Computed properties of CaCrMnP2 (I-4m2)

The starting structure is a calculated one from the Alexandria database (agm005023002).

Method
The geometry is from PBEsol (our DFT code, 420 eV cutoff) under symmetry constraints. Values from the hybrid HSE06 (our DFT code) and the machine-learned potential PET-OMat-S follow a separate relaxation.

Computing times, on virtual CPUs of a shared AMD EPYC server
Method | k-points | One run
PBEsol (our DFT code) | 10×10×10 | 64 s on 1 CPU
SCAN+rVV10 (VASP) | 10×10×10 | not given
r2SCAN (our DFT code) | 10×10×10 | 65 s on 1 CPU
HSE06 (our DFT code) | 8×8×8 | 2.1 min on 8 CPUs
PET-OMat-S | n/a | under 1 s on 1 CPU
PBEsol+DMFT (w2dynamics) | 10×10×10 | not given
One run is the wall time to compute the 5-atom cell from scratch, at fixed geometry with those k-points, plus any analysis of its bands, orbitals and charges, which differs between methods. DMFT's k-points and times are for primitive cells, which can have fewer atoms, and one run covers its bands and all the iterations of its loop.

The formation energy's elemental references include antiferromagnetic fcc Mn and orthorhombic P. HSE06 tends to make a metal's bands too wide and its moments too large, so a GGA is often nearer to measurement. The density of states is a broadened average over interpolated bands, and can be 20% or more from the value at the Fermi level itself. Bulk CaCrMnP2 was computed with parallel spins. At its relaxed geometry under PBEsol, one antiparallel start ends within 15 meV per magnetic atom, so the true order is left open.

Structure
The crystal is tetragonal (I-4m2). Its primitive cell in JSON:
{"lattice_angstrom": [[0.0, 0.0, -3.8235], [0.0, -3.8235, 0.0], [-5.0303, 1.9118, 1.9118]], "species": ["P", "P", "Ca", "Cr", "Mn"], "fractional": [[0.6273, 0.6273, 0.2547], [0.3727, 0.3727, 0.7453], [0.0, 0.0, 0.0], [0.25, 0.75, 0.5], [0.75, 0.25, 0.5]]}

Properties
Property | PBEsol | HSE06 | PET-OMat-S
Formation energy (eV/atom) | −0.785 | n/a | −0.744
Spin moment per atom (μB) | 0.60 | 1.25 | n/a
Volume per atom (Å³) | 14.71 | n/a | 15.80
Bulk modulus (GPa) | 105 | n/a | 55
Density of states at E_F (states/eV per atom) | 0.58 | 0.34 | n/a

It has no band gap in PBEsol, and the states at the Fermi level are mainly Mn d and Cr d. It has none in HSE06 either. Dynamical mean-field theory (PBEsol+DMFT in w2dynamics; U = 4.5 eV and J = 0.7 eV on Cr d; U = 6 eV and J = 0.76 eV on Mn d; a static U of 2 eV on P p) describes the paramagnet at 600 K. Such results depend on U and J, and some true Mott insulators stay metals. The paramagnet is a metal whose quasiparticles are damped, so its mass enhancement is rough. It has a mass enhancement of 3.0 and unscreened d moments of up to 1.5 μB.

Stability
At 0 K, PBEsol finds no imaginary vibration at the zone centre.